Relaxed structures: LaTiAl4

Films of LaTiAl4 with (11-20) faces were cut to different thicknesses. Each has the bulk's composition, and bare surfaces. Indices refer to the conventional cell of the ordered crystal (P6/mmm). The in-plane lattice was held at the bulk's, and all atoms relaxed.

The (11-20) surface of LaTiAl4 (P6/mmm), 4.5 Å film, relaxed in PBEsol:
12
Lattice="7.7079 0 0 0 6.8734 0 0 0 15.2251" pbc="T T F"
Al 1.395 1.335 6.392
Al 6.313 1.335 6.392
Al 1.395 5.539 6.392
Al 6.313 5.539 6.392
Ti 3.854 0 6.747
La 3.854 3.437 6.786
La 0 3.437 8.439
Ti 0 0 8.478
Al 2.459 1.335 8.833
Al 5.249 1.335 8.833
Al 2.459 5.539 8.833
Al 5.249 5.539 8.833

The (11-20) surface of LaTiAl4 (P6/mmm), 6.7 Å film, relaxed in PBEsol:
18
Lattice="7.7079 0 0 0 6.8734 0 0 0 17.4501" pbc="T T F"
La 3.854 3.437 6.407
Al 1.336 1.331 6.456
Al 6.372 1.331 6.456
Al 1.336 5.542 6.456
Al 6.372 5.542 6.456
Ti 3.854 0 6.794
Ti 0 0 8.725
Al 2.562 1.551 8.725
Al 5.146 1.551 8.725
La 0 3.437 8.725
Al 2.562 5.322 8.725
Al 5.146 5.322 8.725
Ti 3.854 0 10.656
Al 1.336 1.331 10.994
Al 6.372 1.331 10.994
La 3.854 3.437 11.043
Al 1.336 5.542 10.994
Al 6.372 5.542 10.994

The (11-20) surface of LaTiAl4 (P6/mmm), 8.9 Å film, relaxed in PBEsol:
24
Lattice="7.7079 0 0 0 6.8734 0 0 0 19.6752" pbc="T T F"
Al 1.338 1.32 6.435
Al 6.37 1.32 6.435
Al 1.338 5.553 6.435
Al 6.37 5.553 6.435
La 3.854 3.437 6.47
Ti 3.854 0 6.779
La 0 3.437 8.577
Al 2.562 1.5 8.732
Al 5.145 1.5 8.732
Al 2.562 5.373 8.732
Al 5.145 5.373 8.732
Ti 0 0 8.83
Ti 3.854 0 10.845
Al 1.291 1.5 10.943
Al 6.416 1.5 10.943
Al 1.291 5.373 10.943
Al 6.416 5.373 10.943
La 3.854 3.437 11.098
Ti 0 0 12.896
Al 2.516 1.32 13.24
Al 5.192 1.32 13.24
La 0 3.437 13.205
Al 2.516 5.553 13.24
Al 5.192 5.553 13.24
